Relaxed structures: Y8Te3

Biaxial strain was applied to Y8Te3 in the (100) plane. Positive strain is tensile. The atoms and the rest of the lattice relaxed, so that the only stress is the imposed one.

Y8Te3 (C2/m), relaxed in r2SCAN:
{"group": "C2/m", "cell": {"a": 31.397, "b": 4.096, "c": 24.463, "beta": 122.78}, "sites": [["Te", "4i", 0.0562, 0.5, 0.8257], ["Te", "4i", 0.0734, 0, 0.1916], ["Te", "4i", 0.1039, 0.5, 0.6871], ["Te", "4i", 0.1297, 0.5, 0.0358], ["Te", "4i", 0.1304, 0.5, 0.5266], ["Te", "4i", 0.2395, 0, 0.2786], ["Y", "4i", 0.0087, 0.5, 0.9098], ["Y", "4i", 0.0106, 0.5, 0.4353], ["Y", "4i", 0.0428, 0, 0.7186], ["Y", "4i", 0.0598, 0.5, 0.2799], ["Y", "4i", 0.0641, 0, 0.0549], ["Y", "4i", 0.0827, 0, 0.5759], ["Y", "4i", 0.0901, 0, 0.4098], ["Y", "4i", 0.1283, 0, 0.9355], ["Y", "4i", 0.1505, 0.5, 0.1935], ["Y", "4i", 0.1651, 0.5, 0.8442], ["Y", "4i", 0.1707, 0, 0.3407], ["Y", "4i", 0.196, 0, 0.7484], ["Y", "4i", 0.2007, 0.5, 0.4702], ["Y", "4i", 0.2104, 0, 0.1341], ["Y", "4i", 0.2202, 0, 0.6058], ["Y", "4i", 0.2376, 0.5, 0.0409]]}

Y8Te3 (C2/m), relaxed in PBEsol:
{"group": "C2/m", "cell": {"a": 31.029, "b": 4.004, "c": 24.122, "beta": 122.72}, "sites": [["Te", "4i", 0.0557, 0.5, 0.8243], ["Te", "4i", 0.0729, 0, 0.1908], ["Te", "4i", 0.1039, 0.5, 0.6881], ["Te", "4i", 0.129, 0.5, 0.0366], ["Te", "4i", 0.1309, 0.5, 0.5277], ["Te", "4i", 0.2387, 0, 0.2775], ["Y", "4i", 0.0099, 0.5, 0.9103], ["Y", "4i", 0.0109, 0.5, 0.4359], ["Y", "4i", 0.0421, 0, 0.7177], ["Y", "4i", 0.0597, 0.5, 0.2794], ["Y", "4i", 0.0631, 0, 0.0546], ["Y", "4i", 0.0837, 0, 0.5775], ["Y", "4i", 0.0911, 0, 0.4108], ["Y", "4i", 0.1257, 0, 0.9346], ["Y", "4i", 0.1502, 0.5, 0.1926], ["Y", "4i", 0.166, 0.5, 0.8463], ["Y", "4i", 0.1701, 0, 0.3398], ["Y", "4i", 0.1954, 0, 0.7473], ["Y", "4i", 0.2009, 0.5, 0.4706], ["Y", "4i", 0.2118, 0, 0.1334], ["Y", "4i", 0.2208, 0, 0.6065], ["Y", "4i", 0.2332, 0.5, 0.0363]]}

Y8Te3 (C2/m), -1% biaxial strain in the (100) plane, relaxed in r2SCAN:
{"group": "C2/m", "cell": {"a": 31.473, "b": 4.055, "c": 24.218, "beta": 122.36}, "sites": [["Te", "4i", 0.0562, 0.5, 0.8259], ["Te", "4i", 0.0737, 0, 0.1911], ["Te", "4i", 0.1038, 0.5, 0.6875], ["Te", "4i", 0.1301, 0.5, 0.0374], ["Te", "4i", 0.1305, 0.5, 0.5269], ["Te", "4i", 0.2391, 0, 0.2781], ["Y", "4i", 0.0087, 0.5, 0.9099], ["Y", "4i", 0.0107, 0.5, 0.4352], ["Y", "4i", 0.0425, 0, 0.7186], ["Y", "4i", 0.0594, 0.5, 0.2795], ["Y", "4i", 0.0638, 0, 0.0542], ["Y", "4i", 0.0824, 0, 0.5759], ["Y", "4i", 0.0902, 0, 0.4098], ["Y", "4i", 0.1278, 0, 0.9357], ["Y", "4i", 0.1505, 0.5, 0.1927], ["Y", "4i", 0.1655, 0.5, 0.8454], ["Y", "4i", 0.1704, 0, 0.3402], ["Y", "4i", 0.1956, 0, 0.7479], ["Y", "4i", 0.2009, 0.5, 0.4703], ["Y", "4i", 0.2114, 0, 0.1341], ["Y", "4i", 0.2202, 0, 0.6057], ["Y", "4i", 0.2363, 0.5, 0.0392]]}

Y8Te3 (C2/m), -1% biaxial strain in the (100) plane, relaxed in PBEsol:
{"group": "C2/m", "cell": {"a": 31.171, "b": 3.964, "c": 23.881, "beta": 122.31}, "sites": [["Te", "4i", 0.0552, 0.5, 0.8237], ["Te", "4i", 0.0733, 0, 0.1906], ["Te", "4i", 0.104, 0.5, 0.6892], ["Te", "4i", 0.1289, 0.5, 0.0381], ["Te", "4i", 0.1312, 0.5, 0.5285], ["Te", "4i", 0.2383, 0, 0.2766], ["Y", "4i", 0.0097, 0.5, 0.9102], ["Y", "4i", 0.011, 0.5, 0.4359], ["Y", "4i", 0.0414, 0, 0.717], ["Y", "4i", 0.0594, 0.5, 0.2793], ["Y", "4i", 0.0625, 0, 0.0538], ["Y", "4i", 0.0834, 0, 0.5778], ["Y", "4i", 0.0915, 0, 0.4111], ["Y", "4i", 0.1233, 0, 0.9341], ["Y", "4i", 0.1503, 0.5, 0.192], ["Y", "4i", 0.1667, 0.5, 0.8491], ["Y", "4i", 0.1696, 0, 0.3389], ["Y", "4i", 0.1951, 0, 0.7479], ["Y", "4i", 0.2009, 0.5, 0.4704], ["Y", "4i", 0.2124, 0, 0.1327], ["Y", "4i", 0.221, 0, 0.6065], ["Y", "4i", 0.2295, 0.5, 0.0328]]}

Y8Te3 (C2/m), +1% biaxial strain in the (100) plane, relaxed in r2SCAN:
{"group": "C2/m", "cell": {"a": 31.333, "b": 4.137, "c": 24.708, "beta": 123.2}, "sites": [["Te", "4i", 0.0561, 0.5, 0.8251], ["Te", "4i", 0.0732, 0, 0.1923], ["Te", "4i", 0.1041, 0.5, 0.6868], ["Te", "4i", 0.1292, 0.5, 0.0336], ["Te", "4i", 0.1303, 0.5, 0.5264], ["Te", "4i", 0.2399, 0, 0.2791], ["Y", "4i", 0.0085, 0.5, 0.9093], ["Y", "4i", 0.0105, 0.5, 0.4354], ["Y", "4i", 0.0431, 0, 0.7185], ["Y", "4i", 0.0603, 0.5, 0.2806], ["Y", "4i", 0.0645, 0, 0.0556], ["Y", "4i", 0.0829, 0, 0.5758], ["Y", "4i", 0.0901, 0, 0.4101], ["Y", "4i", 0.1285, 0, 0.9348], ["Y", "4i", 0.1504, 0.5, 0.1947], ["Y", "4i", 0.165, 0.5, 0.8432], ["Y", "4i", 0.1711, 0, 0.3415], ["Y", "4i", 0.1965, 0, 0.7488], ["Y", "4i", 0.2007, 0.5, 0.4704], ["Y", "4i", 0.2091, 0, 0.1339], ["Y", "4i", 0.2201, 0, 0.606], ["Y", "4i", 0.2381, 0.5, 0.0417]]}

Y8Te3 (C2/m), +1% biaxial strain in the (100) plane, relaxed in PBEsol:
{"group": "C2/m", "cell": {"a": 30.915, "b": 4.044, "c": 24.363, "beta": 123.11}, "sites": [["Te", "4i", 0.056, 0.5, 0.8244], ["Te", "4i", 0.0725, 0, 0.1912], ["Te", "4i", 0.1039, 0.5, 0.6872], ["Te", "4i", 0.129, 0.5, 0.0347], ["Te", "4i", 0.1309, 0.5, 0.5274], ["Te", "4i", 0.2391, 0, 0.2783], ["Y", "4i", 0.01, 0.5, 0.9101], ["Y", "4i", 0.0107, 0.5, 0.436], ["Y", "4i", 0.0427, 0, 0.718], ["Y", "4i", 0.06, 0.5, 0.2798], ["Y", "4i", 0.0638, 0, 0.0553], ["Y", "4i", 0.0841, 0, 0.5774], ["Y", "4i", 0.0909, 0, 0.4108], ["Y", "4i", 0.1276, 0, 0.9346], ["Y", "4i", 0.1502, 0.5, 0.1939], ["Y", "4i", 0.1654, 0.5, 0.8439], ["Y", "4i", 0.1704, 0, 0.3407], ["Y", "4i", 0.1958, 0, 0.7473], ["Y", "4i", 0.2009, 0.5, 0.4708], ["Y", "4i", 0.2107, 0, 0.1338], ["Y", "4i", 0.2208, 0, 0.6066], ["Y", "4i", 0.2361, 0.5, 0.0395]]}

Y8Te3 (C2/m), +2% biaxial strain in the (100) plane, relaxed in r2SCAN:
{"group": "C2/m", "cell": {"a": 31.257, "b": 4.178, "c": 24.952, "beta": 123.58}, "sites": [["Te", "4i", 0.0562, 0.5, 0.824], ["Te", "4i", 0.0726, 0, 0.1934], ["Te", "4i", 0.1047, 0.5, 0.6864], ["Te", "4i", 0.1284, 0.5, 0.03], ["Te", "4i", 0.1304, 0.5, 0.5264], ["Te", "4i", 0.2402, 0, 0.2799], ["Y", "4i", 0.0084, 0.5, 0.9085], ["Y", "4i", 0.0102, 0.5, 0.4354], ["Y", "4i", 0.0436, 0, 0.7181], ["Y", "4i", 0.0606, 0.5, 0.2817], ["Y", "4i", 0.065, 0, 0.0564], ["Y", "4i", 0.0831, 0, 0.5756], ["Y", "4i", 0.0901, 0, 0.4107], ["Y", "4i", 0.1287, 0, 0.9334], ["Y", "4i", 0.1502, 0.5, 0.1971], ["Y", "4i", 0.1654, 0.5, 0.8422], ["Y", "4i", 0.1713, 0, 0.3424], ["Y", "4i", 0.1974, 0, 0.7493], ["Y", "4i", 0.2007, 0.5, 0.4706], ["Y", "4i", 0.2072, 0, 0.1334], ["Y", "4i", 0.2202, 0, 0.606], ["Y", "4i", 0.2385, 0.5, 0.0424]]}

Y8Te3 (C2/m), +2% biaxial strain in the (100) plane, relaxed in PBEsol:
{"group": "C2/m", "cell": {"a": 30.829, "b": 4.084, "c": 24.605, "beta": 123.52}, "sites": [["Te", "4i", 0.056, 0.5, 0.8239], ["Te", "4i", 0.0722, 0, 0.1921], ["Te", "4i", 0.1042, 0.5, 0.6867], ["Te", "4i", 0.1285, 0.5, 0.0322], ["Te", "4i", 0.1308, 0.5, 0.5273], ["Te", "4i", 0.2396, 0, 0.279], ["Y", "4i", 0.0098, 0.5, 0.9095], ["Y", "4i", 0.0106, 0.5, 0.436], ["Y", "4i", 0.0431, 0, 0.718], ["Y", "4i", 0.0606, 0.5, 0.2806], ["Y", "4i", 0.0644, 0, 0.0561], ["Y", "4i", 0.0844, 0, 0.5773], ["Y", "4i", 0.0909, 0, 0.4112], ["Y", "4i", 0.1281, 0, 0.9338], ["Y", "4i", 0.1501, 0.5, 0.1957], ["Y", "4i", 0.1653, 0.5, 0.8425], ["Y", "4i", 0.171, 0, 0.3419], ["Y", "4i", 0.1963, 0, 0.7476], ["Y", "4i", 0.2009, 0.5, 0.4714], ["Y", "4i", 0.2093, 0, 0.1337], ["Y", "4i", 0.2208, 0, 0.6068], ["Y", "4i", 0.2371, 0.5, 0.0407]]}

Y8Te3 (C2/m), +2% biaxial strain in the (100) plane, other dimensions held, relaxed in r2SCAN:
{"group": "C2/m", "cell": {"a": 31.59, "b": 4.178, "c": 24.952, "beta": 123.3}, "sites": [["Te", "4i", 0.0564, 0.5, 0.8247], ["Te", "4i", 0.073, 0, 0.1927], ["Te", "4i", 0.1043, 0.5, 0.6866], ["Te", "4i", 0.1289, 0.5, 0.0317], ["Te", "4i", 0.1302, 0.5, 0.526], ["Te", "4i", 0.2399, 0, 0.2795], ["Y", "4i", 0.0083, 0.5, 0.9089], ["Y", "4i", 0.0103, 0.5, 0.4355], ["Y", "4i", 0.0432, 0, 0.7182], ["Y", "4i", 0.06, 0.5, 0.2806], ["Y", "4i", 0.0649, 0, 0.0559], ["Y", "4i", 0.0831, 0, 0.5756], ["Y", "4i", 0.09, 0, 0.4102], ["Y", "4i", 0.1288, 0, 0.9342], ["Y", "4i", 0.1503, 0.5, 0.196], ["Y", "4i", 0.165, 0.5, 0.8425], ["Y", "4i", 0.171, 0, 0.3418], ["Y", "4i", 0.1971, 0, 0.749], ["Y", "4i", 0.2006, 0.5, 0.4705], ["Y", "4i", 0.208, 0, 0.1337], ["Y", "4i", 0.2201, 0, 0.6058], ["Y", "4i", 0.2383, 0.5, 0.0424]]}

Y8Te3 (C2/m), +2% biaxial strain in the (100) plane, other dimensions held, relaxed in PBEsol:
{"group": "C2/m", "cell": {"a": 31.213, "b": 4.084, "c": 24.605, "beta": 123.24}, "sites": [["Te", "4i", 0.0562, 0.5, 0.8244], ["Te", "4i", 0.0726, 0, 0.1914], ["Te", "4i", 0.104, 0.5, 0.6871], ["Te", "4i", 0.1288, 0.5, 0.0337], ["Te", "4i", 0.1305, 0.5, 0.5268], ["Te", "4i", 0.2392, 0, 0.2785], ["Y", "4i", 0.0096, 0.5, 0.9096], ["Y", "4i", 0.0105, 0.5, 0.436], ["Y", "4i", 0.043, 0, 0.7181], ["Y", "4i", 0.0599, 0.5, 0.2794], ["Y", "4i", 0.0642, 0, 0.0555], ["Y", "4i", 0.0842, 0, 0.5772], ["Y", "4i", 0.0908, 0, 0.4107], ["Y", "4i", 0.1277, 0, 0.9343], ["Y", "4i", 0.1502, 0.5, 0.1949], ["Y", "4i", 0.1654, 0.5, 0.8435], ["Y", "4i", 0.1707, 0, 0.3412], ["Y", "4i", 0.1961, 0, 0.7474], ["Y", "4i", 0.2008, 0.5, 0.4715], ["Y", "4i", 0.2099, 0, 0.1338], ["Y", "4i", 0.2205, 0, 0.6065], ["Y", "4i", 0.2361, 0.5, 0.0398]]}
